Crystal record: TaRuRh2 (Cmcm)

TaRuRh2 was modelled from TaCo3 (P63/mmc) by replacing Co by Rh, then replacing 33.3% of the Rh by Ru in an ordered pattern.

Method
We optimised the atoms and lattice with plane-wave r2SCAN in our DFT code, keeping the symmetry. For comparison we relaxed it with the hybrid HSE06 (our DFT code), PBEsol (VASP) and the machine-learned potential MACE-MPA-0.

Computing times, on virtual CPUs of a shared AMD EPYC server
Method | k-points | One run
r2SCAN (our DFT code) | 7×7×8 | 53 s on 1 CPU
r2SCAN (VASP) | 7×7×8 | not given
PBEsol (VASP) | 7×7×8 | not given
r2SCAN+SOC (our DFT code) | 7×7×8 | 2.7 min on 6 CPUs
HSE06 (our DFT code) | 6×6×7 | 45 s on 6 CPUs
HSEsol (our DFT code) | 6×6×7 | 45 s on 6 CPUs
MACE-MPA-0 | n/a | under 1 s on 1 CPU
One run is the wall time to compute the 8-atom cell from scratch, at fixed geometry with those k-points, plus any analysis of its bands, orbitals and charges, which differs between methods.

HSE06 tends to make a metal's bands too wide and its moments too large, so a GGA is often nearer to measurement. The density of states is a broadened average over interpolated bands, and can be 20% or more from the value at the Fermi level itself.

Structure
Orthorhombic, Cmcm (No. 63), with a = 5.471 Å, b = 9.607 Å, c = 4.400 Å
Ru 4c (0, 0.165, 3/4)
Rh 8g (0.245, 0.083, 1/4)
Ta 4c (0, 0.332, 1/4)

Stability
At 0 K, MACE-MPA-0 finds no imaginary vibration in a supercell of 64 atoms. Its r2SCAN energy of mixing from TaRh3 and TaRu3 in the P63/mmc structure is −12 meV/atom.

Properties
Property | r2SCAN | HSE06 | PBEsol | MACE-MPA-0
Formation energy (eV/atom) | −0.489 | −0.628 | −0.455 | −0.454
Volume per atom (Å³) | 14.45 | 14.27 | 14.25 | 14.80
Bulk modulus (GPa) | n/a | n/a | n/a | 299
Density of states within 0.4 eV of E_F (states/eV per atom) | 0.76 | 0.51 | 0.84 | n/a

It has no band gap in r2SCAN, and the states at the Fermi level are mainly Rh d and Ru d. It has none in HSE06 or HSEsol either.